Crystal record: Sc4Ni5Zn (P4/mmm)

The starting structure is a calculated one from the Alexandria database (agm006041539).

The geometry is from r2SCAN (our DFT code, 500 eV cutoff) under symmetry constraints. Single-point runs followed with the hybrid HSE06 (our DFT code). Values from PBEsol (our DFT code) and the machine-learned potential PET-OMat-S follow a separate relaxation.

Computing times, on virtual CPUs of a shared Intel Xeon server
Method | k-points | One run
r2SCAN (our DFT code) | 10×10×2 | 1.7 min on 1 CPU
r2SCAN (VASP) | 10×10×2 | not given
PBEsol (our DFT code) | 10×10×2 | 67 s on 1 CPU
r2SCAN (our DFT code, second run) | 10×10×2 | 79 s on 1 CPU
HSE06 (our DFT code) | 10×10×2 | 2.1 min on 6 CPUs
HSEsol (our DFT code) | 10×10×2 | 2.2 min on 6 CPUs
PET-OMat-S | n/a | under 1 s on 1 CPU
One run is the wall time to compute the 10-atom cell from scratch, at fixed geometry with those k-points, plus any analysis of its bands, orbitals and charges, which differs between methods.

The properties listed below are for a state with no moment on Ni. HSE06 tends to make a metal's bands too wide and its moments too large, so a GGA is often nearer to measurement. The density of states is a broadened average over interpolated bands, and can be 20% or more from the value at the Fermi level itself.

The crystal is tetragonal (P4/mmm). Its primitive cell in POSCAR format:
Sc4Ni5Zn
1.0
3.1234 0 0
0 3.1234 0
0 0 15.1473
Sc Ni Zn
4 5 1
Direct
0 0 0.1048
0 0 0.8952
0 0 0.3149
0 0 0.6851
0.5 0.5 0
0.5 0.5 0.2117
0.5 0.5 0.7883
0.5 0.5 0.417
0.5 0.5 0.583
0 0 0.5

Formation energy (eV/atom): r2SCAN gives −0.432, PBEsol gives −0.451, PET-OMat-S gives −0.453
Volume per atom (Å³): r2SCAN gives 14.78, PBEsol gives 14.46, PET-OMat-S gives 15.06
Bulk modulus (GPa): PBEsol gives 125, PET-OMat-S gives 110
Density of states at E_F (states/eV per atom): r2SCAN gives 0.59, HSE06 gives 0.43, PBEsol gives 0.59
Shear modulus (GPa): PBEsol gives 51, PET-OMat-S gives 44
Debye temperature from elasticity (K): PBEsol gives 395, PET-OMat-S gives 369

It has no band gap in r2SCAN, and the states at the Fermi level are mainly Ni d and Sc d. It has none in HSE06 or HSEsol either.

At 0 K, PBEsol finds no imaginary vibration at the zone centre.